Crystal record: Zr8V3CrIr4 (Pm-3m)

This crystal was derived from Ti2CrIr (Fm-3m) by replacing 75% of the Cr by V in an ordered pattern, then replacing Ti by Zr.

Method
r2SCAN: meta-GGA DFT (VASP), gave the structure
PBEsol: plane-wave DFT (VASP), relaxed for itself
PET-OMat-S: machine-learned potential, relaxed for itself

Computing times, on virtual CPUs of a shared Intel Xeon server
Method | k-points | One run
r2SCAN (VASP) | 6×6×6 | not given
r2SCAN (GPAW) | 6×6×6 | 14 min on 8 CPUs
PBEsol (VASP) | 6×6×6 | not given
PET-OMat-S | n/a | under 1 s on 1 CPU
PBEsol+DMFT (w2dynamics) | 6×6×6 | not given
One run is the wall time to compute the 16-atom cell from scratch, at fixed geometry with those k-points, plus any analysis of its bands, orbitals and charges, which differs between methods. DMFT's k-points and times are for primitive cells, which can have fewer atoms, and one run covers its bands and all the iterations of its loop.

r2SCAN tends to overstate a metal's moments. The density of states is a broadened average over interpolated bands, and can be 20% or more from the value at the Fermi level itself. Bulk Zr8V3CrIr4 was computed with parallel spins. At its relaxed geometry under PBEsol, one antiparallel start ends about 25 meV per magnetic atom higher, and no other order was tried. That test may not hold for r2SCAN, which finds much larger moments.

Structure
data_Zr8V3CrIr4
_symmetry_space_group_name_H-M 'Pm-3m'
_symmetry_Int_Tables_number 221
_cell_length_a 6.591
_cell_length_b 6.591
_cell_length_c 6.591
_cell_angle_alpha 90
_cell_angle_beta 90
_cell_angle_gamma 90
loop_
_atom_site_label
_atom_site_fract_x
_atom_site_fract_y
_atom_site_fract_z
Zr1 0.2541 0.2541 0.2541
V1 0 0 0.5
Cr1 0.5 0.5 0.5
Ir1 0 0.5 0.5
Ir2 0 0 0

Properties
Property | r2SCAN | PBEsol | PET-OMat-S
Formation energy (eV/atom) | −0.518 | −0.405 | −0.412
Spin moment per atom (μB) | 0.42 | 0.35 | n/a
Volume per atom (Å³) | 17.90 | 17.18 | 17.69
Bulk modulus (GPa) | n/a | n/a | 171
Density of states within 0.4 eV of E_F (states/eV per atom) | 0.62 | 0.91 | n/a

It has no band gap in r2SCAN, and the states at the Fermi level are mainly Zr d and V d. Dynamical mean-field theory (PBEsol+DMFT in w2dynamics; U = 4.5 eV and J = 0.7 eV on Cr d; U = 4.9 eV and J = 0.64 eV on V d) describes the paramagnet at 600 K. Such results depend on U and J. The paramagnet is a bad metal, in which d electrons of V scatter too strongly to form quasiparticles, so it has no mass enhancement. It has unscreened d moments of up to 1.9 μB.

Stability
At 0 K, PET-OMat-S finds no imaginary vibration at the zone centre.